Computed properties of Al6AsPN4 (Cm)

This crystal was modelled from AlN (P63mc) by replacing 33.3% of the N by P in an ordered pattern, then replacing 50% of the P by As in an ordered pattern.

Method
We optimised the atoms and lattice with plane-wave PBE in Quantum ESPRESSO, keeping the symmetry. We then ran the hybrid HSE06@PBE (GPAW) on the result. For comparison we relaxed it with the machine-learned potential MACE-MPA-0.

Computing times, on virtual CPUs of a shared server
Method | k-points | One run
PBE (Quantum ESPRESSO) | 5×5×5 | 3.4 min on 2 CPUs
r2SCAN (VASP) | 5×5×5 | not given
HSE06@PBE (GPAW) | 3×3×3 | not given
MACE-MPA-0 | n/a | 1.1 s on 1 CPU
One run is the wall time to compute the 12-atom cell from scratch, at fixed geometry with those k-points, plus any analysis of its bands, orbitals and charges, which differs between methods.

The formation energy's elemental references include orthorhombic P.

Structure
{"space_group": "Cm (No. 8)", "abc_angstrom": [5.834, 10.291, 5.404], "angles": [90, 90.09, 90], "sites": [["As", "2a", 0.9918, 0, 0.1181], ["N", "4b", 0.0116, 0.3233, 0.1171], ["P", "2a", 0.3445, 0, 0.6155], ["N", "4b", 0.3203, 0.3214, 0.6173], ["Al", "2a", 0.9366, 0, 0.5736], ["Al", "4b", 0.0191, 0.3079, 0.4738], ["Al", "2a", 0.4065, 0, 0.0517], ["Al", "4b", 0.3093, 0.3026, 0.9724]]}

Properties
Property | Method and value
Band gap (eV) | PBE gives 2.20, HSE06@PBE gives 3.04
Formation energy (eV/atom) | PBE gives −0.957, MACE-MPA-0 gives −1.004
Volume per atom (Å³) | PBE gives 13.52, MACE-MPA-0 gives 13.55
Bulk modulus (GPa) | MACE-MPA-0 gives 143

In PBE the gap is indirect; the valence edge is mainly As p, P p and N p.

Stability
At 0 K, MACE-MPA-0 finds no imaginary vibration in a supercell of 24 atoms.